Relaxed structures: BiTaS4

In BiTaS4, every S atom was replaced by Se or Te. Each began in the structure of BiTaS4, and the atoms and the lattice relaxed within its symmetry.

BiTaSe4 (P-6m2), held on the lattice of BiTaS4, relaxed in PBE+D3(BJ) (VASP):
{"group": "P-6m2", "cell": {"a": 3.459, "c": 12.336}, "sites": [["Bi", "1c", "1/3", "2/3", 0], ["Se", "2g", 0, 0, 0.1638], ["Se", "2h", "1/3", "2/3", 0.3667], ["Ta", "1b", 0, 0, 0.5]]}
